TiNbSn2As2 (P4mm)

TiNbSn2As2 was derived from TiNbSi2As2 (P4mm) by replacing Si by Sn.

How was it computed?
We optimised the atoms and lattice with plane-wave r2SCAN in our DFT code, keeping the symmetry. For comparison we relaxed it with the hybrid HSE06 (our DFT code), PBEsol (our DFT code) and the machine-learned potential SevenNet-0.

Computing times, on virtual CPUs of a shared AMD EPYC server
Method | k-points | One run
r2SCAN (our DFT code) | 11×11×5 | 60 s on 1 CPU
r2SCAN (VASP) | 11×11×5 | not given
PBEsol (our DFT code) | 11×11×5 | 41 s on 1 CPU
TPSS (VASP) | 11×11×5 | not given
HSE06 (our DFT code) | 9×9×4 | 73 s on 4 CPUs
HISS (our DFT code) | 9×9×4 | 83 s on 4 CPUs
SevenNet-0 | n/a | under 1 s on 1 CPU
One run is the wall time to compute the 6-atom cell from scratch, at fixed geometry with those k-points, plus any analysis of its bands, orbitals and charges, which differs between methods.

HSE06 tends to make a metal's bands too wide and its moments too large, so a GGA is often nearer to measurement. The density of states is a broadened average over interpolated bands, and can be 20% or more from the value at the Fermi level itself.

What does the calculation predict?
Property | r2SCAN | HSE06 | PBEsol | SevenNet-0
Formation energy (eV/atom) | −0.225 | −0.239 | −0.247 | −0.218
Volume per atom (Å³) | 19.92 | 19.57 | 19.39 | 19.70
Bulk modulus (GPa) | n/a | 119 | 115 | 112
Density of states at E_F (states/eV per atom) | 0.30 | 0.20 | 0.33 | n/a
Shear modulus (GPa) | n/a | n/a | 60 | 36
Debye temperature from elasticity (K) | n/a | n/a | 350 | 273
Highest phonon at Γ (cm⁻¹) | 276 | 294 | 282 | 257

It has no band gap in r2SCAN, and the states at the Fermi level are mainly Ti d and Nb d. It has none in HSE06 or HISS either.

What is known of its stability?
At 0 K, r2SCAN finds no imaginary vibration at the zone centre, though SevenNet-0 finds it unstable, with imaginary vibration in a supercell of 24 atoms (down to 46i cm⁻¹).

Where are the atoms?
The crystal is tetragonal (P4mm). Its primitive cell in extended XYZ format, in Å:
6
Lattice="3.8333 0 0 0 3.8333 0 0 0 8.132" pbc="T T T"
Sn 1.917 0 6.039
Sn 0 1.917 6.039
Ti 0 0 0.204
As 0 0 2.837
As 1.917 1.917 1.043
Nb 1.917 1.917 3.755